Relaxed structures: ThAsS

Films of ThAsS with (101) faces were cut to different thicknesses. Each has the bulk's composition, and bare surfaces. The in-plane lattice was held at the bulk's, and all atoms relaxed.

ThAsS (P4/nmm), relaxed in r2SCAN+D4:
{"group": "P4/nmm", "origin": 2, "cell": {"a": 4.021, "c": 8.305}, "sites": [["As", "2a", 0.25, 0.75, 0], ["S", "2c", 0.25, 0.25, 0.3681], ["Th", "2c", 0.25, 0.25, 0.7225]]}

The (101) surface of ThAsS (P4/nmm), 3.6 Å film, relaxed in r2SCAN:
6
Lattice="9.2557 0 0 0 4.037 0 0 0 15.7589" pbc="T T F"
S 2.873 2.019 6.475
As 8.106 2.019 7.13
Th 1.392 0 7.725
Th 5.249 2.019 8.034
As 7.791 0 8.628
S 3.768 0 9.284

The (101) surface of ThAsS (P4/nmm), 3.6 Å film, relaxed in PBEsol:
6
Lattice="9.1519 0 0 0 3.9706 0 0 0 15.7589" pbc="T T F"
S 2.835 1.985 6.482
As 8.033 1.985 7.112
Th 1.383 0 7.743
Th 5.183 1.985 8.016
As 7.685 0 8.647
S 3.731 0 9.277

The (101) surface of ThAsS (P4/nmm), 3.6 Å film, relaxed in r2SCAN+D4:
6
Lattice="9.2285 0 0 0 4.0205 0 0 0 15.7589" pbc="T T F"
S 2.87 2.01 6.467
As 8.084 2.01 7.125
Th 1.389 0 7.725
Th 5.232 2.01 8.034
As 7.766 0 8.634
S 3.752 0 9.292

The (101) surface of ThAsS (P4/nmm), 7.2 Å film, relaxed in r2SCAN:
12
Lattice="9.2557 0 0 0 4.037 0 0 0 19.3361" pbc="T T F"
S 2.99 2.019 6.647
As 8.335 2.019 6.819
Th 1.363 0 7.777
Th 5.48 2.019 8.079
As 7.631 0 8.498
S 3.881 0 9.42
S 1.016 2.019 9.916
As 6.522 2.019 10.838
Th 8.673 0 11.257
Th 3.535 2.019 11.56
As 5.818 0 12.517
S 1.908 0 12.69

The (101) surface of ThAsS (P4/nmm), 7.2 Å film, relaxed in PBEsol:
12
Lattice="9.1519 0 0 0 3.9706 0 0 0 19.3361" pbc="T T F"
S 2.88 1.985 6.619
As 8.191 1.985 6.959
Th 1.333 0 7.867
Th 5.307 1.985 8.006
As 7.49 0 8.617
S 3.839 0 9.397
S 1.004 1.985 9.939
As 6.505 1.985 10.72
Th 8.688 0 11.33
Th 3.51 1.985 11.469
As 5.804 0 12.377
S 1.963 0 12.717

The (101) surface of ThAsS (P4/nmm), 7.2 Å film, relaxed in r2SCAN+D4:
12
Lattice="9.2285 0 0 0 4.0205 0 0 0 19.3361" pbc="T T F"
S 2.946 2.01 6.63
As 8.291 2.01 6.847
Th 1.325 0 7.787
Th 5.43 2.01 8.036
As 7.575 0 8.561
S 3.864 0 9.405
S 1.019 2.01 9.931
As 6.537 2.01 10.775
Th 8.682 0 11.3
Th 3.558 2.01 11.549
As 5.821 0 12.489
S 1.937 0 12.706

The (101) surface of ThAsS (P4/nmm), 10.7 Å film, relaxed in r2SCAN:
18
Lattice="9.2557 0 0 0 4.037 0 0 0 22.9134" pbc="T T F"
S 2.869 2.019 6.589
As 8.287 2.019 6.854
Th 1.357 0 7.853
Th 5.414 2.019 7.89
As 7.65 0 8.467
S 3.917 0 9.314
S 1.077 2.019 10.015
As 6.703 2.019 10.473
Th 8.698 0 11.452
Th 3.712 2.019 11.461
As 5.708 0 12.441
S 2.077 0 12.898
S 8.493 2.019 13.6
As 4.76 2.019 14.446
Th 6.996 0 15.023
Th 1.797 2.019 15.06
As 4.123 0 16.06
S 0.286 0 16.324

The (101) surface of ThAsS (P4/nmm), 10.7 Å film, relaxed in PBEsol:
18
Lattice="9.1519 0 0 0 3.9706 0 0 0 22.9134" pbc="T T F"
S 2.818 1.985 6.631
As 8.194 1.985 6.955
Th 1.318 0 7.907
Th 5.314 1.985 7.921
As 7.522 0 8.603
S 3.867 0 9.333
S 1.028 1.985 10.023
As 6.607 1.985 10.521
Th 3.613 1.985 11.418
Th 8.658 0 11.496
As 5.664 0 12.392
S 2.091 0 12.89
S 8.404 1.985 13.58
As 4.749 1.985 14.311
Th 6.957 0 14.993
Th 1.801 1.985 15.006
As 4.077 0 15.959
S 0.301 0 16.283

The (101) surface of ThAsS (P4/nmm), 10.7 Å film, relaxed in r2SCAN+D4:
18
Lattice="9.2285 0 0 0 4.0205 0 0 0 22.9134" pbc="T T F"
S 2.854 2.01 6.589
As 8.26 2.01 6.871
Th 1.341 0 7.858
Th 5.389 2.01 7.889
As 7.614 0 8.5
S 3.899 0 9.316
S 1.069 2.01 10.02
As 6.677 2.01 10.48
Th 8.681 0 11.461
Th 3.693 2.01 11.452
As 5.696 0 12.433
S 2.076 0 12.893
S 8.475 2.01 13.597
As 4.76 2.01 14.413
Th 6.985 0 15.024
Th 1.804 2.01 15.055
As 4.114 0 16.043
S 0.291 0 16.324

The (101) surface of ThAsS (P4/nmm), 14.3 Å film, relaxed in r2SCAN:
24
Lattice="9.2557 0 0 0 4.037 0 0 0 26.4906" pbc="T T F"
S 2.911 2.019 6.557
As 8.276 2.019 6.841
Th 1.416 0 7.828
Th 5.443 2.019 7.892
As 7.723 0 8.344
S 3.928 0 9.283
S 1.031 2.019 9.97
As 6.654 2.019 10.557
Th 8.689 0 11.444
Th 3.616 2.019 11.357
As 5.721 0 12.418
S 2.083 0 12.837
S 8.584 2.019 13.654
As 4.946 2.019 14.072
Th 1.978 2.019 15.047
Th 7.051 0 15.133
As 4.013 0 15.934
S 0.38 0 16.52
S 6.739 2.019 17.207
As 2.944 2.019 18.146
Th 5.224 0 18.598
Th 9.251 2.019 18.663
As 2.391 0 19.649
S 7.756 0 19.934

The (101) surface of ThAsS (P4/nmm), 14.3 Å film, relaxed in PBEsol:
24
Lattice="9.1519 0 0 0 3.9706 0 0 0 26.4906" pbc="T T F"
S 2.784 1.985 6.624
As 8.147 1.985 6.992
Th 1.305 0 7.929
Th 5.276 1.985 7.908
As 7.496 0 8.603
S 3.849 0 9.321
S 0.977 1.985 10.022
As 6.579 1.985 10.556
Th 3.559 1.985 11.365
Th 8.655 0 11.525
As 5.681 0 12.383
S 2.099 0 12.852
S 8.448 1.985 13.639
As 4.867 1.985 14.108
Th 1.892 1.985 14.966
Th 6.988 0 15.126
As 3.968 0 15.934
S 0.418 0 16.468
S 6.698 1.985 17.17
As 3.051 1.985 17.887
Th 5.272 0 18.583
Th 0.09 1.985 18.562
As 2.401 0 19.498
S 7.763 0 19.866

The (101) surface of ThAsS (P4/nmm), 14.3 Å film, relaxed in r2SCAN+D4:
24
Lattice="9.2285 0 0 0 4.0205 0 0 0 26.4906" pbc="T T F"
S 2.826 2.01 6.562
As 8.226 2.01 6.899
Th 1.325 0 7.843
Th 5.364 2.01 7.864
As 7.59 0 8.497
S 3.877 0 9.277
S 1.013 2.01 10
As 6.639 2.01 10.524
Th 3.62 2.01 11.359
Th 8.682 0 11.482
As 5.719 0 12.383
S 2.092 0 12.84
S 8.544 2.01 13.651
As 4.917 2.01 14.108
Th 1.954 2.01 15.009
Th 7.015 0 15.132
As 3.997 0 15.967
S 0.394 0 16.49
S 6.758 2.01 17.213
As 3.046 2.01 17.994
Th 5.272 0 18.627
Th 0.082 2.01 18.647
As 2.41 0 19.592
S 7.81 0 19.928
